Relaxed structures: CdGa5Al5O16

In CdGa5Al5O16, one Ga atom in 5 (site 3 of 4) was replaced by Zn, Ge or Sn. All runs used one cell of 27 atoms, in which the atoms and the lattice relaxed.

CdGa5Al5O16 (Cm), relaxed in r2SCAN+D3(BJ):
{"group": "Cm", "cell": {"a": 10.063, "b": 5.821, "c": 9.825, "beta": 109.78}, "sites": [["Al", "2a", 0.19, 0.5, 0.0755], ["Al", "2a", 0.2441, 0, 0.2346], ["Al", "2a", 0.3082, 0, 0.9267], ["Al", "4b", 0.0052, 0.2414, 0.7693], ["Cd", "2a", 0.3136, 0.5, 0.4385], ["Ga", "2a", 0.1895, 0, 0.5677], ["Ga", "2a", 0.2633, 0.5, 0.7738], ["Ga", "2a", 0.4964, 0, 0.4945], ["Ga", "4b", 0.4942, 0.252, 0.2313], ["O", "2a", 0.0945, 0.5, 0.3584], ["O", "2a", 0.1197, 0.5, 0.8731], ["O", "2a", 0.1234, 0, 0.8608], ["O", "2a", 0.1255, 0, 0.3632], ["O", "2a", 0.3671, 0, 0.1177], ["O", "2a", 0.376, 0.5, 0.1323], ["O", "2a", 0.392, 0, 0.6354], ["O", "2a", 0.393, 0.5, 0.6661], ["O", "4b", 0.1174, 0.2669, 0.6332], ["O", "4b", 0.1331, 0.2466, 0.1375], ["O", "4b", 0.3748, 0.2414, 0.8646], ["O", "4b", 0.3772, 0.2095, 0.355]]}

Zn substituting for Ga (site 3 of 4) in CdGa5Al5O16 (Cm), 1 in 5, spin-polarized, relaxed in r2SCAN:
27
Lattice="5.0385 -2.9366 0.0258 5.0385 2.9366 0.0258 -3.3116 0 9.258" pbc="T T T"
Al 6.695 0 0.717
O 3.306 0 1.111
O 5.922 -1.481 1.313
O 8.373 0 1.283
O 5.922 1.481 1.313
Ga 4.199 -1.481 2.163
Al 1.665 0 2.179
Ga 4.199 1.481 2.163
O 2.597 -1.222 3.306
O 0.039 0 3.343
O 4.784 0 3.342
O 2.597 1.222 3.306
Cd 6.722 0 4.115
Ga 3.35 0 4.627
Ga 0.001 0 5.252
O 4.067 -1.405 5.845
O 4.067 1.405 5.845
O 1.816 0 5.882
O 6.832 0 6.221
Al 2.586 -1.517 7.15
Al 2.586 1.517 7.15
Zn 5.151 0 7.258
O -1.56 0 7.965
O 0.999 -1.39 8.06
O 3.344 0 8.123
O 0.999 1.39 8.06
Al 0.077 0 8.59

Zn substituting for Ga (site 3 of 4) in CdGa5Al5O16 (Cm), 1 in 5, spin-polarized, relaxed in PBEsol:
27
Lattice="5.0478 -2.9417 0.0217 5.0478 2.9417 0.0217 -3.3254 0 9.2682" pbc="T T T"
Al 6.705 0 0.711
O 3.308 0 1.111
O 5.932 -1.488 1.307
O 8.392 0 1.272
O 5.932 1.488 1.307
Ga 4.205 -1.485 2.162
Al 1.667 0 2.183
Ga 4.205 1.485 2.162
O 2.6 -1.229 3.31
O 0.041 0 3.348
O 4.795 0 3.342
O 2.6 1.229 3.31
Cd 6.733 0 4.11
Ga 3.356 0 4.631
Ga -0.002 0 5.262
O 4.077 -1.402 5.854
O 1.82 0 5.895
O 4.077 1.402 5.854
O 6.846 0 6.204
Al 2.578 -1.519 7.149
Al 2.578 1.519 7.149
Zn 5.148 0 7.246
O -1.578 0 7.975
O 0.989 -1.399 8.066
O 3.336 0 8.127
O 0.989 1.399 8.066
Al 0.069 0 8.592

Zn substituting for Ga (site 3 of 4) in CdGa5Al5O16 (Cm), 1 in 5, spin-polarized, relaxed in r2SCAN+D3(BJ):
27
Lattice="5.0254 -2.9282 0.0259 5.0254 2.9282 0.0259 -3.3028 0 9.2285" pbc="T T T"
Al 6.678 0 0.712
O 3.297 0 1.109
O 5.908 -1.479 1.304
O 8.354 0 1.273
O 5.908 1.479 1.304
Ga 4.189 -1.478 2.153
Al 1.66 0 2.171
Ga 4.189 1.478 2.153
O 2.591 -1.22 3.296
O 0.04 0 3.333
O 4.773 0 3.33
O 2.591 1.22 3.296
Cd 6.704 0 4.103
Ga 3.342 0 4.614
Ga 0.003 0 5.236
O 4.059 -1.401 5.829
O 4.059 1.401 5.829
O 1.812 0 5.867
O 6.813 0 6.2
Al 2.578 -1.512 7.129
Al 2.578 1.512 7.129
Zn 5.135 0 7.233
O -1.56 0 7.944
O 0.995 -1.388 8.039
O 0.995 1.388 8.039
O 3.334 0 8.096
Al 0.074 0 8.564

Ge substituting for Ga (site 3 of 4) in CdGa5Al5O16 (Cm), 1 in 5, spin-polarized, relaxed in r2SCAN:
27
Lattice="5.0853 -2.928 -0.0104 5.0853 2.928 -0.0104 -3.4094 0 9.3347" pbc="T T T"
Al 6.713 0 0.721
O 3.328 0 1.088
O 8.423 0 1.214
O 5.939 -1.485 1.291
O 5.939 1.485 1.291
Ga 4.219 -1.479 2.162
Al 1.663 0 2.182
Ga 4.219 1.479 2.162
O 2.609 -1.226 3.289
O 4.813 0 3.346
O 2.609 1.226 3.289
O 0.027 0 3.357
Cd 6.779 0 4.087
Ga 3.349 0 4.595
Ga -0.039 0 5.247
O 4.024 -1.437 5.806
O 4.024 1.437 5.806
O 1.792 0 5.911
O 6.824 0 6.241
Al 2.607 -1.492 7.143
Al 2.607 1.492 7.143
Ge 5.272 0 7.307
O -1.599 0 8.004
O 0.95 -1.415 8.095
O 0.95 1.415 8.095
O 3.21 0 8.202
Al 0.027 0 8.66

Ge substituting for Ga (site 3 of 4) in CdGa5Al5O16 (Cm), 1 in 5, spin-polarized, relaxed in PBEsol (doubtful):
27
Lattice="5.085 -2.9372 -0.0146 5.085 2.9372 -0.0146 -3.4168 0 9.3413" pbc="T T T"
Al 6.719 0 0.719
O 3.323 0 1.089
O 8.432 0 1.212
O 5.944 -1.493 1.282
O 5.944 1.493 1.282
Ga 4.224 -1.483 2.158
Al 1.666 0 2.181
Ga 4.224 1.483 2.158
O 2.615 -1.231 3.297
O 4.818 0 3.347
O 2.615 1.231 3.297
O 0.035 0 3.361
Cd 6.786 0 4.061
Ga 3.349 0 4.599
Ga -0.03 0 5.26
O 4.07 -1.407 5.861
O 1.807 0 5.92
O 4.07 1.407 5.861
O 6.817 0 6.206
Al 2.565 -1.503 7.155
Ge 5.193 0 7.235
Al 2.565 1.503 7.155
O -1.641 0 8.02
O 0.915 -1.419 8.077
O 0.915 1.419 8.077
O 3.229 0 8.189
Al 0.003 0 8.655

Ge substituting for Ga (site 3 of 4) in CdGa5Al5O16 (Cm), 1 in 5, spin-polarized, relaxed in r2SCAN+D3(BJ):
27
Lattice="5.0717 -2.92 -0.0113 5.0717 2.92 -0.0113 -3.402 0 9.3052" pbc="T T T"
Al 6.696 0 0.715
O 3.319 0 1.085
O 8.403 0 1.202
O 5.923 -1.483 1.28
O 5.923 1.483 1.28
Ga 4.208 -1.476 2.152
Al 1.659 0 2.172
Ga 4.208 1.476 2.152
O 2.602 -1.225 3.278
O 0.028 0 3.346
O 4.802 0 3.333
O 2.602 1.225 3.278
Cd 6.761 0 4.076
Ga 3.341 0 4.581
Ga -0.037 0 5.231
O 4.014 -1.433 5.789
O 4.014 1.433 5.789
O 1.787 0 5.894
O 6.803 0 6.219
Al 2.595 -1.488 7.122
Al 2.595 1.488 7.122
Ge 5.251 0 7.283
O -1.6 0 7.983
O 0.945 -1.412 8.073
O 0.945 1.412 8.073
O 3.199 0 8.174
Al 0.024 0 8.633

Sn substituting for Ga (site 3 of 4) in CdGa5Al5O16 (Cm), 1 in 5, relaxed in r2SCAN:
27
Lattice="5.1528 -2.9535 -0.0094 5.1528 2.9535 -0.0094 -3.4522 0 9.3655" pbc="T T T"
Al 6.811 0 0.759
O 3.358 0 1.097
O 8.53 0 1.219
O 6.022 -1.486 1.299
O 6.022 1.486 1.299
Ga 4.274 -1.494 2.165
Al 1.678 0 2.179
Ga 4.274 1.494 2.165
O 2.641 -1.236 3.299
O 0.022 0 3.313
O 2.641 1.236 3.299
O 4.845 0 3.358
Cd 6.841 0 4.047
Ga 3.355 0 4.591
Ga 0.012 0 5.249
O 4.15 -1.373 5.922
O 4.15 1.373 5.922
O 1.904 0 5.967
O 6.988 0 6.223
Al 2.595 -1.518 7.185
Sn 5.188 0 7.219
Al 2.595 1.518 7.185
O -1.639 0 8.049
O 0.965 -1.38 8.119
O 0.965 1.38 8.119
O 3.323 0 8.24
Al 0.01 0 8.696

Sn substituting for Ga (site 3 of 4) in CdGa5Al5O16 (Cm), 1 in 5, relaxed in PBEsol:
27
Lattice="5.1612 -2.9601 -0.0125 5.1612 2.9601 -0.0125 -3.4635 0 9.373" pbc="T T T"
Al 6.818 0 0.762
O 3.358 0 1.099
O 8.547 0 1.212
O 6.027 -1.495 1.295
O 6.027 1.495 1.295
Ga 4.279 -1.497 2.165
Al 1.678 0 2.18
Ga 4.279 1.497 2.165
O 2.642 -1.241 3.303
O 0.023 0 3.323
O 2.642 1.241 3.303
O 4.857 0 3.361
Cd 6.853 0 4.036
Ga 3.361 0 4.595
Ga 0.009 0 5.257
O 4.153 -1.381 5.917
O 4.153 1.381 5.917
O 1.898 0 5.968
O 6.995 0 6.207
Al 2.596 -1.52 7.183
Sn 5.193 0 7.224
Al 2.596 1.52 7.183
O 0.97 -1.383 8.127
O -1.65 0 8.051
O 0.97 1.383 8.127
O 3.317 0 8.244
Al 0.004 0 8.697

Sn substituting for Ga (site 3 of 4) in CdGa5Al5O16 (Cm), 1 in 5, relaxed in r2SCAN+D3(BJ):
27
Lattice="5.1397 -2.9451 -0.0095 5.1397 2.9451 -0.0095 -3.4437 0 9.3345" pbc="T T T"
Al 6.793 0 0.754
O 3.349 0 1.095
O 8.511 0 1.207
O 6.006 -1.484 1.289
O 6.006 1.484 1.289
Ga 4.263 -1.49 2.156
Al 1.674 0 2.169
Ga 4.263 1.49 2.156
O 2.633 -1.234 3.287
O 0.021 0 3.302
O 4.834 0 3.347
O 2.633 1.234 3.287
Cd 6.823 0 4.036
Ga 3.346 0 4.576
Ga 0.012 0 5.232
O 4.139 -1.371 5.901
O 1.897 0 5.948
O 4.139 1.371 5.901
O 6.972 0 6.202
Al 2.589 -1.513 7.163
Sn 5.175 0 7.197
Al 2.589 1.513 7.163
O -1.637 0 8.027
O 0.965 -1.377 8.098
O 0.965 1.377 8.098
O 3.313 0 8.212
Al 0.01 0 8.669
